Relaxed structures: V5Ga4

Biaxial strain was applied to V5Ga4 in the (001) plane. Positive strain is tensile. The atoms and the rest of the lattice relaxed, so that the only stress is the imposed one.

V5Ga4 (I4/mmm), relaxed in PBEsol (GPAW):
{"group": "I4/mmm", "cell": {"a": 8.604, "c": 3.375}, "sites": [["Ga", "8i", 0, 0.3165, 0], ["V", "2a", 0, 0, 0], ["V", "8h", 0.1716, 0.1716, 0.5]]}

V5Ga4 (I4/mmm), +0.75% biaxial strain in the (001) plane, relaxed in r2SCAN (VASP):
{"group": "I4/mmm", "cell": {"a": 8.651, "c": 3.383}, "sites": [["Ga", "8i", 0, 0.3172, 0], ["V", "2a", 0, 0, 0], ["V", "8h", 0.1718, 0.1718, 0.5]]}

V5Ga4 (I4/mmm), +0.75% biaxial strain in the (001) plane, relaxed in PBEsol (GPAW):
{"group": "I4/mmm", "cell": {"a": 8.669, "c": 3.346}, "sites": [["Ga", "8i", 0, 0.316, 0], ["V", "2a", 0, 0, 0], ["V", "8h", 0.1717, 0.1717, 0.5]]}

V5Ga4 (I4/mmm), +1.5% biaxial strain in the (001) plane, relaxed in r2SCAN (VASP):
{"group": "I4/mmm", "cell": {"a": 8.716, "c": 3.354}, "sites": [["Ga", "8i", 0, 0.3164, 0], ["V", "2a", 0, 0, 0], ["V", "8h", 0.172, 0.172, 0.5]]}

V5Ga4 (I4/mmm), +1.5% biaxial strain in the (001) plane, relaxed in PBEsol (GPAW):
{"group": "I4/mmm", "cell": {"a": 8.733, "c": 3.318}, "sites": [["Ga", "8i", 0, 0.3155, 0], ["V", "2a", 0, 0, 0], ["V", "8h", 0.1719, 0.1719, 0.5]]}

V5Ga4 (I4/mmm), +2.25% biaxial strain in the (001) plane, relaxed in r2SCAN (VASP):
{"group": "I4/mmm", "cell": {"a": 8.78, "c": 3.328}, "sites": [["Ga", "8i", 0, 0.3156, 0], ["V", "2a", 0, 0, 0], ["V", "8h", 0.1721, 0.1721, 0.5]]}

V5Ga4 (I4/mmm), +2.25% biaxial strain in the (001) plane, relaxed in PBEsol (GPAW):
{"group": "I4/mmm", "cell": {"a": 8.798, "c": 3.291}, "sites": [["Ga", "8i", 0, 0.3149, 0], ["V", "2a", 0, 0, 0], ["V", "8h", 0.172, 0.172, 0.5]]}

V5Ga4 (I4/mmm), +2.25% biaxial strain in the (001) plane, other dimensions held, relaxed in r2SCAN (VASP):
{"group": "I4/mmm", "cell": {"a": 8.78, "c": 3.413}, "sites": [["Ga", "8i", 0, 0.3141, 0], ["V", "2a", 0, 0, 0], ["V", "8h", 0.1722, 0.1722, 0.5]]}

V5Ga4 (I4/mmm), +2.25% biaxial strain in the (001) plane, other dimensions held, relaxed in PBEsol (GPAW):
{"group": "I4/mmm", "cell": {"a": 8.798, "c": 3.375}, "sites": [["Ga", "8i", 0, 0.3134, 0], ["V", "2a", 0, 0, 0], ["V", "8h", 0.1721, 0.1721, 0.5]]}
